Relaxed structures: Os3Sn15O14

In Os3Sn15O14, one O atom in 14 (site 3 of 10) was replaced by N or F. All runs used one cell of 32 atoms, in which the atoms and the lattice relaxed.

Os3Sn15O14 (Cm), relaxed in r2SCAN:
{"group": "Cm", "cell": {"a": 12.456, "b": 7.128, "c": 13.013, "beta": 108.46}, "sites": [["O", "2a", 0.0417, 0, 0.0103], ["O", "2a", 0.0777, 0.5, 0.5891], ["O", "2a", 0.1566, 0.5, 0.3706], ["O", "2a", 0.2762, 0.5, 0.7479], ["O", "2a", 0.3756, 0, 0.0568], ["O", "2a", 0.3775, 0.5, 0.474], ["O", "4b", 0.0098, 0.2471, 0.1825], ["O", "4b", 0.0911, 0.214, 0.4676], ["O", "4b", 0.2988, 0.2775, 0.5927], ["O", "4b", 0.4145, 0.2325, 0.8863], ["Os", "2a", 0.1158, 0, 0.768], ["Os", "2a", 0.211, 0.5, 0.0344], ["Os", "2a", 0.3022, 0, 0.3063], ["Sn", "2a", 0.0133, 0.5, 0.4214], ["Sn", "2a", 0.0561, 0.5, 0.1257], ["Sn", "2a", 0.0966, 0, 0.1776], ["Sn", "2a", 0.3209, 0, 0.8889], ["Sn", "2a", 0.3495, 0.5, 0.919], ["Sn", "2a", 0.4046, 0.5, 0.6584], ["Sn", "2a", 0.4864, 0.5, 0.3824], ["Sn", "4b", 0.0904, 0.2371, 0.9111], ["Sn", "4b", 0.1645, 0.2595, 0.6531], ["Sn", "4b", 0.2534, 0.2579, 0.426], ["Sn", "4b", 0.331, 0.2402, 0.162]]}

Os3Sn15O14 (Cm), relaxed in PBEsol:
{"group": "Cm", "cell": {"a": 12.444, "b": 7.121, "c": 12.965, "beta": 108.47}, "sites": [["O", "2a", 0.0415, 0, 0.0099], ["O", "2a", 0.0757, 0.5, 0.589], ["O", "2a", 0.1556, 0.5, 0.3654], ["O", "2a", 0.275, 0.5, 0.7475], ["O", "2a", 0.3763, 0, 0.0586], ["O", "2a", 0.3769, 0.5, 0.4738], ["O", "4b", 0.0106, 0.2464, 0.1854], ["O", "4b", 0.0914, 0.2148, 0.4667], ["O", "4b", 0.2995, 0.2749, 0.5932], ["O", "4b", 0.414, 0.233, 0.8851], ["Os", "2a", 0.1156, 0, 0.7686], ["Os", "2a", 0.2112, 0.5, 0.035], ["Os", "2a", 0.3025, 0, 0.3058], ["Sn", "2a", 0.0132, 0.5, 0.42], ["Sn", "2a", 0.0587, 0.5, 0.1296], ["Sn", "2a", 0.0975, 0, 0.178], ["Sn", "2a", 0.3207, 0, 0.8895], ["Sn", "2a", 0.3491, 0.5, 0.9195], ["Sn", "2a", 0.4046, 0.5, 0.6588], ["Sn", "2a", 0.4854, 0.5, 0.3802], ["Sn", "4b", 0.0907, 0.2375, 0.9116], ["Sn", "4b", 0.1641, 0.259, 0.6532], ["Sn", "4b", 0.2535, 0.2574, 0.4251], ["Sn", "4b", 0.3308, 0.24, 0.1619]]}

N substituting for O (site 3 of 10) in Os3Sn15O14 (Cm), 1 in 14, relaxed in r2SCAN:
32
Lattice="0.0164 -7.1466 0.0207 6.2442 3.5589 -0.0133 -4.1449 -0.0265 12.2925" pbc="T T T"
O 0.496 -0.02 0.153
Os 2.51 -3.598 0.436
O 4.431 -0.031 0.681
Sn 0.178 -3.581 1.549
Sn 3.462 -1.692 1.963
Sn 3.457 1.65 1.95
O -0.647 -5.38 2.21
O -0.655 -1.787 2.199
Sn 0.419 -0.012 2.24
Os 2.491 -0.015 3.749
O 0.411 -3.579 4.527
Sn 4.53 -3.588 4.669
Sn 1.418 -5.287 5.245
Sn -1.578 -3.581 5.195
Sn 1.44 -1.854 5.293
O 2.784 -3.612 5.728
O -0.872 -1.539 5.719
O -0.794 -5.628 5.752
O -1.457 -3.584 7.266
N 1.317 -1.926 7.32
O 1.277 2.001 7.27
Sn -0.61 -1.813 7.952
Sn -0.613 -5.276 8.066
Sn 2.316 -3.507 8.119
O 0.366 -3.672 9.285
Os -1.728 -0.023 9.442
Sn 0.356 -0.069 10.885
O 1.526 -1.728 10.963
O 1.543 1.576 10.965
Sn -2.625 -1.718 11.218
Sn -2.649 -5.546 11.274
Sn 0.589 -3.654 11.339

N substituting for O (site 3 of 10) in Os3Sn15O14 (Cm), 1 in 14, relaxed in PBEsol:
32
Lattice="0.0129 -7.1472 0.0166 6.2405 3.5623 -0.0116 -4.142 -0.0217 12.2136" pbc="T T T"
O 0.491 -0.018 0.139
Os 2.503 -3.594 0.446
O 4.442 -0.024 0.716
Sn 0.211 -3.581 1.645
Sn 3.454 1.652 1.94
Sn 3.458 -1.691 1.957
O -0.652 -5.394 2.238
O -0.659 -1.771 2.233
Sn 0.436 -0.01 2.219
Os 2.493 -0.012 3.72
O 0.415 -3.581 4.388
Sn 4.51 -3.583 4.61
Sn -1.577 -3.573 5.137
Sn 1.412 -5.292 5.189
Sn 1.417 -1.837 5.239
O -0.788 -5.618 5.694
O 2.768 -3.614 5.697
O -0.849 -1.545 5.653
O -1.482 -3.585 7.212
O 1.283 1.983 7.228
N 1.32 -1.921 7.269
Sn -0.597 -1.842 7.947
Sn -0.623 -5.285 8.005
Sn 2.33 -3.512 8.043
O 0.33 -3.643 9.207
Os -1.728 -0.024 9.388
Sn 0.349 -0.053 10.839
O 1.521 -1.719 10.872
O 1.533 1.601 10.867
Sn -2.648 -5.525 11.194
Sn -2.629 -1.716 11.153
Sn 0.575 -3.637 11.269

F substituting for O (site 3 of 10) in Os3Sn15O14 (Cm), 1 in 14, relaxed in r2SCAN:
32
Lattice="-0.0067 -7.1818 -0.0022 6.2474 3.5967 0.0162 -4.1036 -0.0001 12.3273" pbc="T T T"
O 0.51 0.01 0.136
Os 2.492 -3.578 0.409
O 4.44 0.02 0.671
Sn 0.19 -3.59 1.588
Sn 3.463 -1.687 1.955
Sn 3.47 1.718 1.966
Sn 0.414 0.011 2.236
O -0.666 -5.388 2.269
O -0.648 -1.784 2.261
Os 2.526 0.007 3.772
O 0.45 -3.616 4.589
Sn 4.48 -3.641 4.778
Sn -1.562 -3.629 5.157
Sn 1.427 -1.87 5.153
Sn 1.4 -5.365 5.253
O -0.778 -5.669 5.76
O -0.683 -1.561 5.843
O 2.694 -3.501 5.986
O -1.479 -3.623 7.244
O 1.304 1.921 7.328
F 1.394 -1.778 7.424
Sn -0.658 -5.359 8.009
Sn -0.725 -1.914 8.088
Sn 2.36 -3.708 8.168
O 0.397 -3.527 9.108
Os -1.701 -0.007 9.472
O 1.557 -1.651 10.904
Sn 0.391 0.023 10.939
O 1.55 1.709 10.864
Sn -2.612 -5.478 11.246
Sn 0.605 -3.558 11.334
Sn -2.621 -1.674 11.272

F substituting for O (site 3 of 10) in Os3Sn15O14 (Cm), 1 in 14, relaxed in PBEsol:
32
Lattice="-0.005 -7.1645 -0.0015 6.2451 3.5866 0.0139 -4.1065 -0.0002 12.2895" pbc="T T T"
O 0.522 0.009 0.128
Os 2.49 -3.572 0.419
O 4.444 0.02 0.701
Sn 0.211 -3.584 1.646
Sn 3.465 -1.69 1.955
Sn 3.474 1.716 1.963
Sn 0.452 0.011 2.215
O -0.666 -5.406 2.302
O -0.643 -1.753 2.295
Os 2.533 0.01 3.755
O 0.454 -3.606 4.49
Sn 4.465 -3.627 4.731
Sn -1.555 -3.616 5.127
Sn 1.424 -1.859 5.127
Sn 1.405 -5.349 5.228
O -0.774 -5.642 5.73
O -0.681 -1.57 5.809
O 2.673 -3.507 5.953
O -1.52 -3.612 7.221
O 1.306 1.892 7.311
F 1.406 -1.751 7.412
Sn -0.665 -5.341 7.991
Sn -0.735 -1.901 8.056
Sn 2.35 -3.703 8.152
O 0.371 -3.528 9.07
Os -1.71 -0.005 9.45
O 1.547 1.703 10.81
O 1.55 -1.653 10.854
Sn 0.38 0.021 10.918
Sn -2.614 -5.461 11.216
Sn -2.621 -1.679 11.237
Sn 0.59 -3.554 11.302
